Relaxed structures: Mn8Si

Films of Mn8Si with (110) faces were cut to different thicknesses. Each has the bulk's composition, and bare surfaces. The in-plane lattice was held at the bulk's, and all atoms relaxed.

The (110) surface of Mn8Si (I4/mmm), 5.2 Å film, spin-polarized, relaxed in PBEsol (doubtful):
9
Lattice="3.4801 0 0 -1.74 5.208 0 0 0 16.586" pbc="T T F"
Mn 0 0 6.523
Mn 1.74 1.808 6.575
Mn 0 3.4 6.575
Si 1.74 0 8.293
Mn 0 1.789 8.293
Mn 1.74 3.419 8.293
Mn 1.74 1.808 10.011
Mn 0 3.4 10.011
Mn 0 0 10.063

The (110) surface of Mn8Si (I4/mmm), 10.4 Å film, spin-polarized, relaxed in PBEsol (doubtful):
18
Lattice="3.4801 0 0 -1.74 5.208 0 0 0 21.7938" pbc="T T F"
Mn 0 0 6.438
Mn 1.74 1.623 6.486
Mn 0 3.585 6.486
Mn 0 1.754 8.259
Mn 1.74 3.454 8.259
Si 1.74 0 8.386
Mn 0 0 10.123
Mn 1.74 1.805 10.055
Mn 0 3.403 10.055
Mn 1.74 0 11.671
Mn 0 1.805 11.739
Mn 1.74 3.403 11.739
Si 0 0 13.408
Mn 1.74 1.754 13.535
Mn 0 3.454 13.535
Mn 0 1.623 15.308
Mn 1.74 3.585 15.308
Mn 1.74 0 15.356

The (110) surface of Mn8Si (I4/mmm), 15.6 Å film, spin-polarized, relaxed in PBEsol (doubtful):
27
Lattice="3.4801 0 0 -1.74 5.208 0 0 0 27.0017" pbc="T T F"
Mn 0 0 6.392
Mn 1.74 1.625 6.44
Mn 0 3.583 6.44
Mn 0 1.749 8.218
Mn 1.74 3.459 8.218
Si 1.74 0 8.346
Mn 1.74 1.816 10.008
Mn 0 3.392 10.008
Mn 0 0 10.087
Mn 1.74 0 11.676
Mn 0 1.793 11.724
Mn 1.74 3.415 11.724
Si 0 0 13.501
Mn 1.74 1.76 13.501
Mn 0 3.448 13.501
Mn 1.74 0 15.325
Mn 0 1.793 15.278
Mn 1.74 3.415 15.278
Mn 0 0 16.915
Mn 1.74 1.816 16.994
Mn 0 3.392 16.994
Si 1.74 0 18.656
Mn 0 1.749 18.784
Mn 1.74 3.459 18.784
Mn 0 0 20.61
Mn 1.74 1.625 20.562
Mn 0 3.583 20.562

The (110) surface of Mn8Si (I4/mmm), 20.8 Å film, spin-polarized, relaxed in PBEsol (doubtful):
36
Lattice="3.4801 0 0 -1.74 5.208 0 0 0 32.2096" pbc="T T F"
Mn 0 0 6.389
Mn 1.74 1.624 6.435
Mn 0 3.584 6.435
Mn 0 1.749 8.214
Mn 1.74 3.459 8.214
Si 1.74 0 8.343
Mn 1.74 1.815 10.005
Mn 0 3.393 10.005
Mn 0 0 10.085
Mn 1.74 0 11.679
Mn 0 1.794 11.72
Mn 1.74 3.414 11.72
Si 0 0 13.491
Mn 1.74 1.775 13.499
Mn 0 3.433 13.499
Mn 1.74 0 15.293
Mn 0 1.776 15.274
Mn 1.74 3.432 15.274
Mn 0 0 16.916
Mn 1.74 1.776 16.936
Mn 0 3.432 16.936
Si 1.74 0 18.719
Mn 0 1.775 18.71
Mn 1.74 3.433 18.71
Mn 0 0 20.531
Mn 1.74 1.794 20.489
Mn 0 3.414 20.489
Mn 1.74 0 22.125
Mn 0 1.815 22.205
Mn 1.74 3.393 22.205
Si 0 0 23.867
Mn 1.74 1.749 23.996
Mn 0 3.459 23.996
Mn 1.74 0 25.82
Mn 0 1.624 25.774
Mn 1.74 3.584 25.774
